Relaxed structures: BaLa2O2

Films of BaLa2O2 with (101) faces were cut to different thicknesses. Each has the bulk's composition, and bare surfaces. Indices refer to the conventional cell of the ordered crystal (I4/mmm). The in-plane lattice was held at the bulk's, and all atoms relaxed.

BaLa2O2 (I4/mmm), relaxed in WC (SIESTA) (doubtful: it relaxed to a cell whose proportions differ from the given one's by over 8%):
{"group": "I4/mmm", "cell": {"a": 4.179, "c": 17.804}, "sites": [["Ba", "2a", 0, 0, 0], ["La", "4e", 0, 0, 0.3134], ["O", "4d", 0, 0.5, 0.25]]}

The (101) surface of BaLa2O2 (I4/mmm), 4.1 Å film, relaxed in r2SCAN (VASP):
5
Lattice="4.1848 0 0 -2.0924 10.1353 0 0 0 15.5047" pbc="T T F"
La 2.092 3.077 6.798
O 0 3.99 6.825
Ba 2.092 9.229 7.752
O 2.092 4.332 8.68
La 0 5.246 8.706

The (101) surface of BaLa2O2 (I4/mmm), 4.1 Å film, relaxed in PBEsol (Quantum ESPRESSO):
5
Lattice="4.1494 0 0 -2.0747 9.817 0 0 0 15.5047" pbc="T T F"
La 2.075 2.978 6.777
O 0 3.882 6.828
Ba 2.075 8.939 7.752
O 2.075 4.179 8.677
La 0 5.084 8.727

The (101) surface of BaLa2O2 (I4/mmm), 4.1 Å film, relaxed in WC (SIESTA):
5
Lattice="4.179 0 0 -2.0895 9.1437 0 0 0 15.5047" pbc="T T F"
La 2.09 2.745 6.747
O 0 3.672 6.782
Ba 2.09 8.326 7.752
O 2.09 3.836 8.723
La 0 4.763 8.758

The (101) surface of BaLa2O2 (I4/mmm), 8.1 Å film, relaxed in r2SCAN (VASP):
10
Lattice="4.1848 0 0 -2.0924 10.1353 0 0 0 19.5558" pbc="T T F"
La 2.092 3.197 6.595
O 0 4.063 6.816
Ba 2.092 9.344 7.847
O 2.092 3.938 8.759
La 0 5.049 8.935
La 2.092 2.367 10.621
O 0 3.479 10.797
Ba 2.092 8.207 11.709
O 2.092 3.354 12.74
La 0 4.22 12.961

The (101) surface of BaLa2O2 (I4/mmm), 8.1 Å film, relaxed in PBEsol (Quantum ESPRESSO):
10
Lattice="4.1494 0 0 -2.0747 9.817 0 0 0 19.5558" pbc="T T F"
La 2.075 3.1 6.619
O 0 3.971 6.834
Ba 2.075 9.034 7.859
O 2.075 3.817 8.767
La 0 4.928 8.951
La 2.075 2.255 10.604
O 0 3.367 10.789
Ba 2.075 7.967 11.697
O 2.075 3.212 12.722
La 0 4.084 12.937

The (101) surface of BaLa2O2 (I4/mmm), 8.1 Å film, relaxed in WC (SIESTA):
10
Lattice="4.179 0 0 -2.0895 9.1437 0 0 0 19.5558" pbc="T T F"
La 2.09 2.896 6.649
O 0 3.79 6.794
Ba 2.09 8.39 7.824
O 2.09 3.591 8.781
La 0 4.716 8.987
La 2.09 1.975 10.569
O 0 3.1 10.774
Ba 2.09 7.445 11.732
O 2.09 2.901 12.761
La 0 3.795 12.907

The (101) surface of BaLa2O2 (I4/mmm), 12.2 Å film, relaxed in r2SCAN (VASP):
15
Lattice="4.1848 0 0 -2.0924 10.1353 0 0 0 23.6068" pbc="T T F"
La 2.092 3.225 6.543
O 0 4.091 6.774
Ba 2.092 9.343 7.829
O 2.092 3.953 8.711
La 0 5.048 8.917
La 2.092 2.373 10.545
O 0 3.504 10.767
Ba 2.092 8.323 11.803
O 2.092 3.006 12.839
La 0 4.137 13.062
La 2.092 1.462 14.69
O 0 2.557 14.896
Ba 2.092 7.303 15.778
O 2.092 2.419 16.832
La 0 3.285 17.063

The (101) surface of BaLa2O2 (I4/mmm), 12.2 Å film, relaxed in PBEsol (Quantum ESPRESSO):
15
Lattice="4.1494 0 0 -2.0747 9.817 0 0 0 23.6068" pbc="T T F"
La 2.075 3.114 6.59
O 0 3.985 6.81
Ba 2.075 9.037 7.894
O 2.075 3.827 8.736
La 0 4.923 8.946
La 2.075 2.27 10.56
O 0 3.395 10.772
Ba 2.075 8.061 11.803
O 2.075 2.911 12.835
La 0 4.036 13.047
La 2.075 1.382 14.66
O 0 2.479 14.871
Ba 2.075 7.086 15.713
O 2.075 2.321 16.797
La 0 3.192 17.017

The (101) surface of BaLa2O2 (I4/mmm), 12.2 Å film, relaxed in WC (SIESTA):
15
Lattice="4.179 0 0 -2.0895 9.1437 0 0 0 23.6068" pbc="T T F"
La 2.09 2.956 6.619
O 0 3.842 6.773
Ba 2.09 8.438 7.842
O 2.09 3.639 8.749
La 0 4.745 8.985
La 2.09 2.05 10.557
O 0 3.175 10.766
Ba 2.09 7.508 11.803
O 2.09 2.698 12.841
La 0 3.824 13.05
La 2.09 1.129 14.622
O 0 2.234 14.858
Ba 2.09 6.579 15.764
O 2.09 2.031 16.834
La 0 2.917 16.988
